Relaxed structures: LaPt4Si

In LaPt4Si, a fraction x of the Pt atoms was replaced by Co. Every composition used one cell of 12 atoms with 8 of these sites, and the atoms and the lattice relaxed.

LaCo2Pt2Si (Cmmm), spin-polarized, relaxed in PBEsol (VASP):
{"group": "Cmmm", "cell": {"a": 5.491, "b": 8.497, "c": 4.014}, "sites": [["Co", "4i", 0, 0.3598, 0], ["La", "2a", 0, 0, 0], ["Pt", "4f", 0.25, 0.25, 0.5], ["Si", "2c", 0, 0.5, 0.5]]}

LaCo4Si (Cmmm), spin-polarized, relaxed in PBEsol (VASP):
{"group": "Cmmm", "cell": {"a": 5.046, "b": 8.167, "c": 3.945}, "sites": [["Co", "4f", 0.25, 0.25, 0.5], ["Co", "4i", 0, 0.3322, 0], ["La", "2a", 0, 0, 0], ["Si", "2c", 0, 0.5, 0.5]]}
